Relaxed structures: WSi2

The amount of As in WSi2 was varied, by putting it in place of one Si atom in cells of 27, 15 and 6 atoms. In each cell the atoms and the lattice relaxed.

As substituting for Si in WSi2 (I4/mmm), 5.56% As, relaxed in PBE (VASP):
{"group": "I4mm", "cell": {"a": 9.716, "c": 7.901}, "sites": [["As", "2a", 0, 0, 0.3336], ["Si", "2a", 0, 0, 0.9943], ["Si", "8c", 0.1665, 0.1665, 0.8319], ["Si", "8c", 0.1703, 0.1703, 0.5035], ["Si", "8d", 0, 0.3336, 0.0008], ["Si", "8d", 0, 0.3341, 0.3321], ["W", "2a", 0, 0, 0.6685], ["W", "8c", 0.1666, 0.1666, 0.1668], ["W", "8d", 0, 0.3335, 0.6659]]}

As substituting for Si in WSi2 (I4/mmm), 10% As, relaxed in PBE (VASP):
{"group": "I4", "cell": {"a": 7.258, "c": 7.928}, "sites": [["As", "2a", 0, 0, 0.5341], ["Si", "2a", 0, 0, 0.8726], ["Si", "8c", 0.0992, 0.2995, 0.0347], ["Si", "8c", 0.1025, 0.3062, 0.3634], ["W", "2a", 0, 0, 0.1985], ["W", "8c", 0.1015, 0.3008, 0.7007]]}

As substituting for Si in WSi2 (I4/mmm), 25% As, relaxed in PBE (VASP):
6
Lattice="-1.6328 -1.6328 4.026 1.6328 1.6328 4.026 -3.2599 3.2599 0" pbc="T T T"
W 0 0 0.001
Si -1.63 1.63 1.294
As 0 0 2.694
W -1.63 1.63 4.056
Si 0 0 5.381
Si -1.63 1.63 6.705
